Relaxed structures: HfRu4Zn2Ge

In HfRu4Zn2Ge, every Hf atom was replaced by Ti, Zr or Nb. Each began in the structure of HfRu4Zn2Ge, and the atoms and the lattice relaxed within its symmetry.

HfRu4Zn2Ge (P4/mmm), relaxed in AM05 (VASP):
{"group": "P4/mmm", "cell": {"a": 4.272, "c": 6.116}, "sites": [["Ge", "1d", 0.5, 0.5, 0.5], ["Hf", "1a", 0, 0, 0], ["Ru", "4i", 0, 0.5, 0.2674], ["Zn", "1b", 0, 0, 0.5], ["Zn", "1c", 0.5, 0.5, 0]]}

HfRu4Zn2Ge (P4/mmm), relaxed in rSCAN (VASP):
{"group": "P4/mmm", "cell": {"a": 4.303, "c": 6.152}, "sites": [["Ge", "1d", 0.5, 0.5, 0.5], ["Hf", "1a", 0, 0, 0], ["Ru", "4i", 0, 0.5, 0.2674], ["Zn", "1b", 0, 0, 0.5], ["Zn", "1c", 0.5, 0.5, 0]]}

HfRu4Zn2Ge (P4/mmm), relaxed in HSEsol (our DFT code):
{"group": "P4/mmm", "cell": {"a": 4.267, "c": 6.083}, "sites": [["Ge", "1d", 0.5, 0.5, 0.5], ["Hf", "1a", 0, 0, 0], ["Ru", "4i", 0, 0.5, 0.268], ["Zn", "1b", 0, 0, 0.5], ["Zn", "1c", 0.5, 0.5, 0]]}

HfRu4Zn2Ge (P4/mmm), relaxed in optB88-vdW (CP2K):
{"group": "P4/mmm", "cell": {"a": 4.349, "c": 6.205}, "sites": [["Ge", "1d", 0.5, 0.5, 0.5], ["Hf", "1a", 0, 0, 0], ["Ru", "4i", 0, 0.5, 0.2658], ["Zn", "1b", 0, 0, 0.5], ["Zn", "1c", 0.5, 0.5, 0]]}

TiRu4Zn2Ge (P4/mmm), relaxed in PBEsol (our DFT code):
{"group": "P4/mmm", "cell": {"a": 4.224, "c": 6.012}, "sites": [["Ge", "1d", 0.5, 0.5, 0.5], ["Ru", "4i", 0, 0.5, 0.2582], ["Ti", "1a", 0, 0, 0], ["Zn", "1b", 0, 0, 0.5], ["Zn", "1c", 0.5, 0.5, 0]]}

TiRu4Zn2Ge (P4/mmm), relaxed in AM05 (VASP):
{"group": "P4/mmm", "cell": {"a": 4.219, "c": 6.005}, "sites": [["Ge", "1d", 0.5, 0.5, 0.5], ["Ru", "4i", 0, 0.5, 0.2582], ["Ti", "1a", 0, 0, 0], ["Zn", "1b", 0, 0, 0.5], ["Zn", "1c", 0.5, 0.5, 0]]}

TiRu4Zn2Ge (P4/mmm), relaxed in rSCAN (VASP):
{"group": "P4/mmm", "cell": {"a": 4.246, "c": 6.047}, "sites": [["Ge", "1d", 0.5, 0.5, 0.5], ["Ru", "4i", 0, 0.5, 0.2583], ["Ti", "1a", 0, 0, 0], ["Zn", "1b", 0, 0, 0.5], ["Zn", "1c", 0.5, 0.5, 0]]}

TiRu4Zn2Ge (P4/mmm), relaxed in HSE06 (our DFT code):
{"group": "P4/mmm", "cell": {"a": 4.236, "c": 6.022}, "sites": [["Ge", "1d", 0.5, 0.5, 0.5], ["Ru", "4i", 0, 0.5, 0.258], ["Ti", "1a", 0, 0, 0], ["Zn", "1b", 0, 0, 0.5], ["Zn", "1c", 0.5, 0.5, 0]]}

TiRu4Zn2Ge (P4/mmm), relaxed in HSEsol (our DFT code):
{"group": "P4/mmm", "cell": {"a": 4.202, "c": 5.973}, "sites": [["Ge", "1d", 0.5, 0.5, 0.5], ["Ru", "4i", 0, 0.5, 0.258], ["Ti", "1a", 0, 0, 0], ["Zn", "1b", 0, 0, 0.5], ["Zn", "1c", 0.5, 0.5, 0]]}

TiRu4Zn2Ge (P4/mmm), relaxed in optB88-vdW (CP2K):
{"group": "P4/mmm", "cell": {"a": 4.293, "c": 6.105}, "sites": [["Ge", "1d", 0.5, 0.5, 0.5], ["Ru", "4i", 0, 0.5, 0.2565], ["Ti", "1a", 0, 0, 0], ["Zn", "1b", 0, 0, 0.5], ["Zn", "1c", 0.5, 0.5, 0]]}

ZrRu4Zn2Ge (P4/mmm), relaxed in PBEsol (our DFT code):
{"group": "P4/mmm", "cell": {"a": 4.285, "c": 6.151}, "sites": [["Ge", "1d", 0.5, 0.5, 0.5], ["Ru", "4i", 0, 0.5, 0.2695], ["Zn", "1b", 0, 0, 0.5], ["Zn", "1c", 0.5, 0.5, 0], ["Zr", "1a", 0, 0, 0]]}

ZrRu4Zn2Ge (P4/mmm), relaxed in AM05 (VASP):
{"group": "P4/mmm", "cell": {"a": 4.279, "c": 6.146}, "sites": [["Ge", "1d", 0.5, 0.5, 0.5], ["Ru", "4i", 0, 0.5, 0.2695], ["Zn", "1b", 0, 0, 0.5], ["Zn", "1c", 0.5, 0.5, 0], ["Zr", "1a", 0, 0, 0]]}

ZrRu4Zn2Ge (P4/mmm), relaxed in rSCAN (VASP):
{"group": "P4/mmm", "cell": {"a": 4.312, "c": 6.183}, "sites": [["Ge", "1d", 0.5, 0.5, 0.5], ["Ru", "4i", 0, 0.5, 0.2698], ["Zn", "1b", 0, 0, 0.5], ["Zn", "1c", 0.5, 0.5, 0], ["Zr", "1a", 0, 0, 0]]}

ZrRu4Zn2Ge (P4/mmm), relaxed in HSE06 (our DFT code):
{"group": "P4/mmm", "cell": {"a": 4.305, "c": 6.15}, "sites": [["Ge", "1d", 0.5, 0.5, 0.5], ["Ru", "4i", 0, 0.5, 0.2692], ["Zn", "1b", 0, 0, 0.5], ["Zn", "1c", 0.5, 0.5, 0], ["Zr", "1a", 0, 0, 0]]}

ZrRu4Zn2Ge (P4/mmm), relaxed in HSEsol (our DFT code):
{"group": "P4/mmm", "cell": {"a": 4.271, "c": 6.101}, "sites": [["Ge", "1d", 0.5, 0.5, 0.5], ["Ru", "4i", 0, 0.5, 0.2692], ["Zn", "1b", 0, 0, 0.5], ["Zn", "1c", 0.5, 0.5, 0], ["Zr", "1a", 0, 0, 0]]}

ZrRu4Zn2Ge (P4/mmm), relaxed in optB88-vdW (CP2K):
{"group": "P4/mmm", "cell": {"a": 4.359, "c": 6.236}, "sites": [["Ge", "1d", 0.5, 0.5, 0.5], ["Ru", "4i", 0, 0.5, 0.268], ["Zn", "1b", 0, 0, 0.5], ["Zn", "1c", 0.5, 0.5, 0], ["Zr", "1a", 0, 0, 0]]}

NbRu4Zn2Ge (P4/mmm), relaxed in PBEsol (our DFT code):
{"group": "P4/mmm", "cell": {"a": 4.258, "c": 6.052}, "sites": [["Ge", "1d", 0.5, 0.5, 0.5], ["Nb", "1a", 0, 0, 0], ["Ru", "4i", 0, 0.5, 0.261], ["Zn", "1b", 0, 0, 0.5], ["Zn", "1c", 0.5, 0.5, 0]]}

NbRu4Zn2Ge (P4/mmm), relaxed in AM05 (VASP):
{"group": "P4/mmm", "cell": {"a": 4.252, "c": 6.045}, "sites": [["Ge", "1d", 0.5, 0.5, 0.5], ["Nb", "1a", 0, 0, 0], ["Ru", "4i", 0, 0.5, 0.2609], ["Zn", "1b", 0, 0, 0.5], ["Zn", "1c", 0.5, 0.5, 0]]}

NbRu4Zn2Ge (P4/mmm), relaxed in rSCAN (VASP):
{"group": "P4/mmm", "cell": {"a": 4.286, "c": 6.095}, "sites": [["Ge", "1d", 0.5, 0.5, 0.5], ["Nb", "1a", 0, 0, 0], ["Ru", "4i", 0, 0.5, 0.2619], ["Zn", "1b", 0, 0, 0.5], ["Zn", "1c", 0.5, 0.5, 0]]}

NbRu4Zn2Ge (P4/mmm), relaxed in HSE06 (our DFT code):
{"group": "P4/mmm", "cell": {"a": 4.274, "c": 6.043}, "sites": [["Ge", "1d", 0.5, 0.5, 0.5], ["Nb", "1a", 0, 0, 0], ["Ru", "4i", 0, 0.5, 0.2599], ["Zn", "1b", 0, 0, 0.5], ["Zn", "1c", 0.5, 0.5, 0]]}

NbRu4Zn2Ge (P4/mmm), relaxed in HSEsol (our DFT code):
{"group": "P4/mmm", "cell": {"a": 4.241, "c": 5.999}, "sites": [["Ge", "1d", 0.5, 0.5, 0.5], ["Nb", "1a", 0, 0, 0], ["Ru", "4i", 0, 0.5, 0.2602], ["Zn", "1b", 0, 0, 0.5], ["Zn", "1c", 0.5, 0.5, 0]]}

NbRu4Zn2Ge (P4/mmm), relaxed in optB88-vdW (CP2K):
{"group": "P4/mmm", "cell": {"a": 4.33, "c": 6.139}, "sites": [["Ge", "1d", 0.5, 0.5, 0.5], ["Nb", "1a", 0, 0, 0], ["Ru", "4i", 0, 0.5, 0.2594], ["Zn", "1b", 0, 0, 0.5], ["Zn", "1c", 0.5, 0.5, 0]]}
